Computed properties of Mg3ZnSeS2Te (Fmm2)

This crystal was built from Cd3ZnSe3Te (Pmm2; itself made from CdSe by substitution) by replacing Cd by Mg, then replacing 66.7% of the Se by S in an ordered pattern, then rearranging the S and Se atoms into a pattern of space group Fmm2.

Method
HSE06: hybrid DFT (VASP), gave the structure
r2SCAN: meta-GGA DFT (VASP), relaxed for itself

Computing times, on virtual CPUs of a shared Intel Xeon server
Method | k-points | One run
HSE06 (VASP) | 3×3×3 | 6 min on 16 CPUs
r2SCAN (VASP) | 4×4×4 | 3.8 min on 6 CPUs
MS-PBEl (VASP) | 4×4×4 | 9.6 min on 2 CPUs
Hartree-Fock (VASP) | 2×2×2 | 5.7 min on 4 CPUs
One run is the wall time to compute the 16-atom cell from scratch, at fixed geometry with those k-points, plus any analysis of its bands, orbitals and charges, which differs between methods. Semilocal runs correct the energies, forces and stresses of HSE06 (VASP) for a coarse k-mesh, and a single run's time leaves them out.

Spin-orbit coupling is left out of the properties listed below, though the crystal holds Te. The formation energy's elemental references include the S8 molecule. The HSE06 k-mesh is coarse, which can put its gap about 0.05 eV off.

Structure
The crystal is orthorhombic (Fmm2). Its primitive cell in POSCAR format:
Mg3ZnSeS2Te
1.0
-4.1794 4.1399 0
4.1794 4.1399 0
0 -4.1399 -11.6125
Zn S Se Mg Te
2 4 2 6 2
Direct
0.4947 0.4947 0.9779
0.9832 0.9832 0.9779
0.9449 0.9449 0.3897
0.5636 0.0636 0.6273
0.0636 0.5636 0.6273
0.6825 0.6825 0.8651
0.4456 0.4456 0.3912
0.181 0.181 0.862
0.1278 0.6411 0.2689
0.6411 0.1278 0.2689
0.2484 0.2484 0.5141
0.7657 0.7657 0.5141
0.3808 0.8628 0.7436
0.8628 0.3808 0.7436
0.3071 0.8071 0.1142
0.8071 0.3071 0.1142

Properties
Property | HSE06 | r2SCAN
Band gap (eV) | 2.41 | 2.05
Formation energy (eV/atom) | −1.229 | −1.283
Volume per atom (Å³) | 25.12 | 24.99

In HSE06 the gap is indirect. Hartree-Fock typically makes a semiconductor's gap 5.9 eV too wide. Hartree-Fock in the program VASP disagrees on the band gap, giving 8.18 eV. PBEsol in the program VASP disagrees on the band gap, giving 1.41 eV.

Stability
At 0 K, the machine-learned potential PET-OMat-S finds no imaginary vibration in a supercell of 64 atoms.